Relaxed structures: Zn2SeS

One point defect at a time was put into Zn2SeS: Se vacancy; S-on-Se antisite. The perfect cell has 32 atoms. Its lattice was held, and the atoms relaxed.

A neutral Se vacancy in Zn2SeS (P-4m2), 32-atom cell, relaxed in r2SCAN (VASP):
{"group": "Fmm2", "cell": {"a": 15.623, "b": 15.623, "c": 11.053}, "sites": [["S", "16e", 0.1223, 0.1234, 0.2479], ["S", "16e", 0.1242, 0.1266, 0.7503], ["Se", "4a", 0, 0, 0.9967], ["Se", "8b", 0.25, 0.25, 0.0006], ["Se", "8c", 0, 0.2345, 0.4917], ["Se", "8d", 0.2472, 0, 0.4944], ["Zn", "8c", 0, 0.0815, 0.3818], ["Zn", "8c", 0, 0.1315, 0.8738], ["Zn", "8d", 0.1264, 0, 0.1285], ["Zn", "8d", 0.1398, 0, 0.648], ["Zn", "16e", 0.1208, 0.2474, 0.1278], ["Zn", "16e", 0.246, 0.1278, 0.3646]]}

A neutral Se vacancy in Zn2SeS (P-4m2), 32-atom cell, relaxed in PBE (VASP):
{"group": "Fmm2", "cell": {"a": 15.823, "b": 15.823, "c": 11.167}, "sites": [["S", "16e", 0.1237, 0.1231, 0.0028], ["S", "16e", 0.1267, 0.1242, 0.4991], ["Se", "4a", 0, 0, 0.2525], ["Se", "8b", 0.25, 0.25, 0.2493], ["Se", "8c", 0, 0.2471, 0.7558], ["Se", "8d", 0.2344, 0, 0.7586], ["Zn", "8c", 0, 0.1268, 0.1215], ["Zn", "8c", 0, 0.1422, 0.599], ["Zn", "8d", 0.081, 0, 0.8716], ["Zn", "8d", 0.1312, 0, 0.3756], ["Zn", "16e", 0.1282, 0.246, 0.8853], ["Zn", "16e", 0.2476, 0.1206, 0.1227]]}

A neutral Se vacancy in Zn2SeS (P-4m2), 32-atom cell, relaxed in LDA (CP2K):
{"group": "Fmm2", "cell": {"a": 15.401, "b": 15.401, "c": 10.904}, "sites": [["S", "16e", 0.1212, 0.123, 0.2501], ["S", "16e", 0.1238, 0.1263, 0.7492], ["Se", "4a", 0, 0, 0.997], ["Se", "8b", 0.25, 0.25, 0.0009], ["Se", "8c", 0, 0.2345, 0.4916], ["Se", "8d", 0.2477, 0, 0.4944], ["Zn", "8c", 0, 0.0829, 0.3854], ["Zn", "8c", 0, 0.1313, 0.8727], ["Zn", "8d", 0.1265, 0, 0.1295], ["Zn", "8d", 0.1341, 0, 0.641], ["Zn", "16e", 0.1207, 0.2473, 0.129], ["Zn", "16e", 0.2469, 0.1273, 0.3639]]}

A neutral S-on-Se antisite in Zn2SeS (P-4m2), 32-atom cell, relaxed in LDA (CP2K):
{"group": "I-42m", "cell": {"a": 10.89, "c": 10.904}, "sites": [["S", "2a", 0, 0, 0], ["S", "16j", 0.0001, 0.2486, 0.7516], ["Se", "2b", 0, 0, 0.5], ["Se", "4c", 0, 0.5, 0], ["Se", "8i", 0.2488, 0.2488, 0.9998], ["Zn", "8i", 0.1205, 0.1205, 0.8733], ["Zn", "8i", 0.1256, 0.1256, 0.3682], ["Zn", "16j", 0.1248, 0.3741, 0.6325]]}
